Ag2Cu3Al8 (Cmmm)

The starting structure is a calculated one from the Alexandria database (agm005640686).

We optimised the atoms and lattice with plane-wave r2SCAN in our DFT code, keeping the symmetry. For comparison we relaxed it with PBEsol (our DFT code) and the machine-learned potential MACE-MPA-0.

Computing times, on virtual CPUs of a shared AMD EPYC server
Method | k-points | One run
r2SCAN (our DFT code) | 4×4×7 | 47 s on 1 CPU
r2SCAN (VASP) | 4×4×7 | not given
PBEsol (our DFT code) | 4×4×7 | 25 s on 1 CPU
OFR2 (VASP) | 4×4×7 | not given
r2SCAN+SOC (our DFT code) | 4×4×7 | 45 s on 2 CPUs
HSE06 (our DFT code) | 4×4×7 | 59 s on 4 CPUs
HSEsol (our DFT code) | 4×4×7 | 59 s on 4 CPUs
MACE-MPA-0 | n/a | under 1 s on 1 CPU
One run is the wall time to compute the 13-atom cell from scratch, at fixed geometry with those k-points, plus any analysis of its bands, orbitals and charges, which differs between methods.

The density of states is a broadened average over interpolated bands, and can be 20% or more from the value at the Fermi level itself.

Property | r2SCAN | PBEsol | MACE-MPA-0
Formation energy (eV/atom) | −0.096 | −0.099 | −0.071
Volume per atom (Å³) | 16.09 | 15.99 | 16.68
Bulk modulus (GPa) | n/a | 104 | 87
Density of states within 0.4 eV of E_F (states/eV per atom) | 0.23 | 0.25 | n/a
Highest phonon at Γ (cm⁻¹) | n/a | 331 | 305

It has no band gap in r2SCAN. It has none in HSE06 or HSEsol either. The force field EAM has no result, as its cell changes shape by over a third as it relaxes.

At 0 K, PBEsol finds no imaginary vibration at the zone centre.

The crystal is orthorhombic (Cmmm). Its primitive cell in POSCAR format:
Ag2Cu3Al8
1.0
4.1491 -6.0637 0
4.1491 6.0637 0
0 0 4.1562
Al Cu Ag
8 3 2
Direct
0.8758 0.1242 0.5
0.1242 0.8758 0.5
0.6166 0.3834 0.5
0.3834 0.6166 0.5
0.8624 0.6245 0
0.1376 0.3755 0
0.6245 0.8624 0
0.3755 0.1376 0
0 0 0
0.2497 0.2497 0.5
0.7503 0.7503 0.5
0.7487 0.2513 0
0.2513 0.7487 0